Relaxed structures: K3VO4

In K3VO4, every K atom was replaced by Li, Na, Rb or Cs. Each began in the structure of K3VO4, and the atoms and the lattice relaxed within its symmetry.

K3VO4 (I-42m), relaxed in PBEsol (VASP):
{"group": "I-42m", "cell": {"a": 5.562, "c": 10.298}, "sites": [["K", "2a", 0, 0, 0], ["K", "4d", 0, 0.5, 0.25], ["O", "8i", 0.18, 0.18, 0.5957], ["V", "2b", 0, 0, 0.5]]}

K3VO4 (I-42m), relaxed in LDA+U (our DFT code):
{"group": "I-42m", "cell": {"a": 5.437, "c": 10.14}, "sites": [["K", "2a", 0, 0, 0], ["K", "4d", 0, 0.5, 0.25], ["O", "8i", 0.1828, 0.1828, 0.5964], ["V", "2b", 0, 0, 0.5]]}

Li3VO4 (I-42m), relaxed in LDA+U (our DFT code):
{"group": "I-42m", "cell": {"a": 4.336, "c": 8.477}, "sites": [["Li", "2a", 0, 0, 0], ["Li", "4d", 0, 0.5, 0.25], ["O", "8i", 0.2274, 0.2274, 0.6161], ["V", "2b", 0, 0, 0.5]]}

Na3VO4 (I-42m), relaxed in LDA+U (our DFT code):
{"group": "I-42m", "cell": {"a": 4.891, "c": 9.369}, "sites": [["Na", "2a", 0, 0, 0], ["Na", "4d", 0, 0.5, 0.25], ["O", "8i", 0.2023, 0.2023, 0.6048], ["V", "2b", 0, 0, 0.5]]}

Rb3VO4 (I-42m), unstable to distortion according to a learned potential, relaxed in r2SCAN (our DFT code):
{"group": "I-42m", "cell": {"a": 5.836, "c": 10.629}, "sites": [["O", "8i", 0.1714, 0.1714, 0.5922], ["Rb", "2a", 0, 0, 0], ["Rb", "4d", 0, 0.5, 0.25], ["V", "2b", 0, 0, 0.5]]}

Rb3VO4 (I-42m), unstable to distortion according to a learned potential, relaxed in PBEsol (VASP):
{"group": "I-42m", "cell": {"a": 5.788, "c": 10.63}, "sites": [["O", "8i", 0.1731, 0.1731, 0.5927], ["Rb", "2a", 0, 0, 0], ["Rb", "4d", 0, 0.5, 0.25], ["V", "2b", 0, 0, 0.5]]}

Rb3VO4 (I-42m), unstable to distortion according to a learned potential, relaxed in LDA+U (our DFT code):
{"group": "I-42m", "cell": {"a": 5.665, "c": 10.47}, "sites": [["O", "8i", 0.1756, 0.1756, 0.5933], ["Rb", "2a", 0, 0, 0], ["Rb", "4d", 0, 0.5, 0.25], ["V", "2b", 0, 0, 0.5]]}

Cs3VO4 (I-42m), unstable to distortion according to a learned potential, relaxed in r2SCAN (our DFT code):
{"group": "I-42m", "cell": {"a": 6.079, "c": 11.108}, "sites": [["Cs", "2a", 0, 0, 0], ["Cs", "4d", 0, 0.5, 0.25], ["O", "8i", 0.1644, 0.1644, 0.5886], ["V", "2b", 0, 0, 0.5]]}

Cs3VO4 (I-42m), unstable to distortion according to a learned potential, relaxed in LDA+U (our DFT code):
{"group": "I-42m", "cell": {"a": 5.888, "c": 10.886}, "sites": [["Cs", "2a", 0, 0, 0], ["Cs", "4d", 0, 0.5, 0.25], ["O", "8i", 0.1688, 0.1688, 0.5899], ["V", "2b", 0, 0, 0.5]]}

Rb3VO4 (I-42m), held on the lattice of K3VO4, relaxed in r2SCAN (our DFT code):
{"group": "I-42m", "cell": {"a": 5.594, "c": 10.277}, "sites": [["O", "8i", 0.1778, 0.1778, 0.5939], ["Rb", "2a", 0, 0, 0], ["Rb", "4d", 0, 0.5, 0.25], ["V", "2b", 0, 0, 0.5]]}

Rb3VO4 (I-42m), held on the lattice of K3VO4, relaxed in PBEsol (VASP):
{"group": "I-42m", "cell": {"a": 5.562, "c": 10.298}, "sites": [["O", "8i", 0.1791, 0.1791, 0.5943], ["Rb", "2a", 0, 0, 0], ["Rb", "4d", 0, 0.5, 0.25], ["V", "2b", 0, 0, 0.5]]}

Rb3VO4 (I-42m), held on the lattice of K3VO4, relaxed in LDA+U (our DFT code):
{"group": "I-42m", "cell": {"a": 5.438, "c": 10.136}, "sites": [["O", "8i", 0.1816, 0.1816, 0.5949], ["Rb", "2a", 0, 0, 0], ["Rb", "4d", 0, 0.5, 0.25], ["V", "2b", 0, 0, 0.5]]}
